Relaxed structures: Al6P5As

In Al6P5As, one Al atom in 24 (next to 1 As and 3 P) was replaced by Zn, Cd or Hg. All runs used one cell of 48 atoms, in which the atoms and the lattice relaxed.

Zn substituting for Al (next to 1 As and 3 P) in Al6P5As (C222), 1 in 24, relaxed in r2SCAN:
48
Lattice="2.7609 -8.2523 5.4978 2.7579 8.2635 5.516 -11.0321 0.002 -0.0027" pbc="T T T"
P -8.278 -0.007 0.004
Al -6.921 -1.4 1.327
Zn -9.601 1.43 1.328
Al -4.11 1.408 1.349
Al -1.395 -1.396 1.36
P -8.272 -2.754 2.747
As 0.002 0.017 2.742
P -2.765 -2.763 2.752
As -5.522 0.003 2.752
P -8.277 2.767 2.759
P -2.759 2.767 2.752
Al -6.908 -4.137 4.126
Al -1.377 -4.127 4.113
Al 1.401 -1.389 4.141
Al -1.395 1.402 4.149
Al -4.136 4.136 4.12
Al 1.397 4.128 4.115
Al -4.115 -1.404 4.159
Al -6.923 1.434 4.15
P -2.762 -5.482 5.502
P 2.746 -5.482 5.504
P -5.519 -2.774 5.506
P -0.004 -2.761 5.497
P -8.269 0.009 5.497
P -2.766 0.01 5.508
P -5.511 2.784 5.515
P 0 2.779 5.503
P -2.75 5.481 5.513
P 2.756 5.496 5.518
P -0.001 8.262 5.515
Al 1.406 1.414 6.846
Al -4.142 -4.132 6.906
Al 1.391 -4.126 6.876
Al -6.917 -1.398 6.852
Al -1.402 -1.395 6.85
Al -4.114 1.417 6.865
Al -6.895 4.144 6.898
Al -1.377 4.125 6.902
P -2.754 -2.751 8.251
P 2.762 -2.757 8.255
As -5.518 0.008 8.266
As 0.008 0.009 8.255
P -2.758 2.765 8.275
P 2.753 2.768 8.257
Al -4.094 -1.39 9.673
Al 1.41 -1.401 9.661
Al -1.409 1.395 9.681
Al 4.119 1.431 9.675

Zn substituting for Al (next to 1 As and 3 P) in Al6P5As (C222), 1 in 24, relaxed in PBEsol:
48
Lattice="2.7563 -8.239 5.4902 2.7537 8.2479 5.5049 -11.0147 0.0017 -0.0027" pbc="T T T"
P -8.271 0.001 0.012
Al -6.913 -1.399 1.322
Zn -9.587 1.431 1.323
Al -4.103 1.406 1.345
Al -1.392 -1.393 1.36
P -2.76 -2.758 2.747
P -8.258 -2.748 2.743
As -5.514 0.002 2.748
As 0.013 0.025 2.727
P -8.27 2.753 2.746
P -2.753 2.761 2.747
Al -6.9 -4.131 4.119
Al -1.375 -4.12 4.106
Al 1.395 -1.387 4.135
Al -6.914 1.434 4.144
Al -1.393 1.396 4.142
Al -4.13 4.128 4.111
Al 1.396 4.119 4.105
Al -4.108 -1.405 4.155
P -2.758 -5.471 5.494
P 2.75 -5.478 5.503
P -5.51 -2.773 5.497
P -0.003 -2.759 5.489
P -8.255 0.007 5.486
P -2.762 0.009 5.499
P -5.503 2.78 5.505
P 0 2.775 5.491
P -2.745 5.469 5.503
P 2.751 5.484 5.507
P 0.001 8.246 5.504
Al -6.907 -1.399 6.838
Al -1.401 -1.396 6.837
Al 1.406 1.412 6.831
Al -4.137 -4.127 6.899
Al 1.389 -4.122 6.864
Al -4.107 1.414 6.852
Al -6.884 4.136 6.888
Al -1.375 4.115 6.891
P 2.758 -2.754 8.241
P -2.75 -2.747 8.239
As 0.008 0.008 8.242
P 2.749 2.761 8.243
As -5.51 0.006 8.254
P -2.753 2.758 8.261
Al 1.409 -1.403 9.647
Al -4.086 -1.39 9.661
Al -1.409 1.391 9.667
Al 4.112 1.431 9.662

Cd substituting for Al (next to 1 As and 3 P) in Al6P5As (C222), 1 in 24, relaxed in r2SCAN:
48
Lattice="2.7747 -8.2785 5.5144 2.7661 8.288 5.5329 -11.0684 0.0058 -0.0066" pbc="T T T"
Al -6.909 -1.423 1.321
Cd -9.636 1.438 1.326
Al -1.429 -1.413 1.367
Al -4.126 1.412 1.351
P -8.293 -2.746 2.736
P -2.79 -2.784 2.764
As -0.082 -0.059 2.839
As -5.535 0.005 2.757
P -2.774 2.773 2.761
P -8.218 2.858 2.852
Al -6.928 -4.126 4.116
Al -1.382 -4.138 4.121
Al -4.148 4.15 4.133
Al -4.132 -1.407 4.173
Al 1.419 -1.412 4.171
Al -6.911 1.439 4.185
Al -1.43 1.415 4.188
Al 1.4 4.164 4.152
P 2.665 -5.416 5.44
P -2.762 -5.503 5.512
P -5.536 -2.783 5.521
P -0.017 -2.763 5.518
P -8.281 0.008 5.505
P -2.798 0.015 5.542
P -5.513 2.801 5.549
P 0.002 2.784 5.515
P -2.737 5.481 5.522
P -0.008 8.288 5.531
P 2.764 5.529 5.552
Al 1.421 1.417 6.844
Al -4.129 -4.13 6.913
Al 1.371 -4.119 6.906
Al -6.935 -1.402 6.87
Al -1.405 -1.382 6.867
Al -4.133 1.424 6.906
Al -1.38 4.121 6.923
Al -6.917 4.164 6.916
P -2.742 -2.759 8.262
P 2.777 -2.769 8.279
As -5.542 0.007 8.297
As 0.035 0.009 8.259
P -2.765 2.77 8.306
P 2.748 2.782 8.261
Al -4.108 -1.416 9.676
Al 1.423 -1.407 9.686
Al -1.381 1.4 9.68
Al 4.1 1.434 9.68
P -2.676 -0.079 10.962

Cd substituting for Al (next to 1 As and 3 P) in Al6P5As (C222), 1 in 24, relaxed in PBEsol:
48
Lattice="2.7685 -8.2637 5.5043 2.761 8.2741 5.5237 -11.0475 0.005 -0.0058" pbc="T T T"
P -2.768 -0.001 -0.001
Al -6.898 -1.421 1.316
Cd -9.618 1.437 1.321
Al -4.116 1.411 1.348
Al -1.425 -1.41 1.367
P -8.277 -2.741 2.731
P -2.785 -2.779 2.76
As -5.526 0.004 2.752
As -0.071 -0.048 2.825
P -8.211 2.844 2.838
P -2.768 2.767 2.757
Al -6.917 -4.119 4.109
Al -1.379 -4.131 4.113
Al -4.141 4.143 4.124
Al 1.398 4.157 4.143
Al -4.124 -1.406 4.168
Al 1.415 -1.411 4.165
Al -6.9 1.439 4.178
Al -1.428 1.412 4.182
P 2.667 -5.412 5.438
P -2.757 -5.492 5.502
P -5.526 -2.781 5.512
P -0.017 -2.76 5.509
P -8.265 0.007 5.494
P -2.794 0.016 5.533
P -5.503 2.798 5.54
P 0.001 2.782 5.504
P -2.732 5.469 5.513
P 2.758 5.519 5.543
Al 1.42 1.416 6.828
Al -4.123 -4.125 6.902
Al 1.368 -4.112 6.896
Al -6.923 -1.401 6.857
Al -1.403 -1.38 6.853
Al -4.126 1.424 6.894
Al -1.378 4.112 6.914
Al -6.904 4.157 6.907
P -2.739 -2.754 8.247
As 0.036 0.01 8.245
P 2.743 2.777 8.247
P 2.771 -2.763 8.265
As -5.534 0.007 8.285
P -2.76 2.765 8.294
Al -4.1 -1.415 9.662
Al 1.421 -1.406 9.671
Al -1.38 1.398 9.667
Al 4.092 1.435 9.667
P -2.681 -0.069 10.951

Hg substituting for Al (next to 1 As and 3 P) in Al6P5As (C222), 1 in 24, relaxed in r2SCAN:
48
Lattice="2.7818 -8.2787 5.5157 2.7676 8.2803 5.5252 -11.0781 0.0095 -0.0104" pbc="T T T"
Al -6.911 -1.425 1.326
Al -4.131 1.412 1.348
Hg -9.638 1.454 1.303
Al -1.433 -1.415 1.359
P -8.298 -2.748 2.735
P -2.789 -2.783 2.762
As -0.079 -0.062 2.831
As -5.535 0.003 2.755
P -2.778 2.773 2.756
P -8.219 2.853 2.846
Al -6.93 -4.125 4.114
Al -1.38 -4.136 4.119
Al -4.153 4.148 4.127
Al 1.393 4.155 4.143
Al -4.134 -1.408 4.169
Al 1.426 -1.411 4.168
Al -6.914 1.432 4.181
Al -1.433 1.415 4.179
P 2.668 -5.419 5.443
P -2.758 -5.5 5.512
P -5.537 -2.783 5.519
P -0.014 -2.761 5.514
P -8.286 0.008 5.501
P -2.796 0.011 5.535
P -5.516 2.797 5.542
P 0.002 2.776 5.509
P -2.738 5.474 5.515
P 2.766 5.517 5.544
P -0.009 8.28 5.522
Al 1.423 1.412 6.841
Al -4.129 -4.127 6.906
Al 1.371 -4.116 6.905
Al -6.938 -1.401 6.864
Al -1.405 -1.383 6.862
Al -4.133 1.421 6.896
Al -1.381 4.115 6.915
Al -6.923 4.159 6.907
P -2.742 -2.757 8.263
P 2.784 -2.773 8.274
As -5.543 0.007 8.289
As 0.036 0.004 8.256
P -2.765 2.764 8.299
P 2.752 2.775 8.256
Al -4.116 -1.415 9.671
Al 1.426 -1.413 9.679
Al -1.379 1.401 9.674
Al 4.103 1.424 9.671
P -2.668 -0.086 10.959

Hg substituting for Al (next to 1 As and 3 P) in Al6P5As (C222), 1 in 24, relaxed in PBEsol:
48
Lattice="2.7721 -8.2634 5.5041 2.7618 8.2713 5.521 -11.0513 0.0068 -0.0083" pbc="T T T"
Al -6.898 -1.424 1.32
Hg -9.61 1.45 1.305
Al -4.119 1.411 1.346
Al -1.427 -1.411 1.36
P -8.279 -2.743 2.731
P -2.784 -2.777 2.759
As -5.525 0.004 2.751
As -0.071 -0.049 2.821
P -8.212 2.842 2.837
P -2.77 2.768 2.754
Al -6.915 -4.12 4.108
Al -1.378 -4.13 4.111
Al -4.143 4.142 4.121
Al 1.394 4.154 4.141
Al -4.125 -1.406 4.165
Al 1.42 -1.409 4.162
Al -6.9 1.434 4.177
Al -1.429 1.415 4.178
P 2.668 -5.414 5.44
P -2.755 -5.49 5.502
P -5.526 -2.78 5.511
P -0.015 -2.758 5.505
P -8.267 0.008 5.493
P -2.792 0.014 5.528
P -5.505 2.797 5.536
P 0.002 2.779 5.503
P -2.733 5.466 5.51
P 2.759 5.513 5.54
P -0.008 8.27 5.52
Al 1.42 1.415 6.828
Al -4.122 -4.123 6.897
Al 1.368 -4.109 6.896
Al -6.924 -1.4 6.854
Al -1.402 -1.38 6.85
Al -4.124 1.423 6.888
Al -1.377 4.111 6.911
Al -6.906 4.155 6.902
P -2.738 -2.752 8.246
As 0.035 0.008 8.244
P 2.745 2.775 8.246
P 2.775 -2.764 8.262
As -5.532 0.008 8.28
P -2.76 2.763 8.29
Al -4.104 -1.415 9.658
Al 1.422 -1.408 9.668
Al -1.379 1.401 9.664
Al 4.093 1.429 9.662
P -2.677 -0.074 10.949
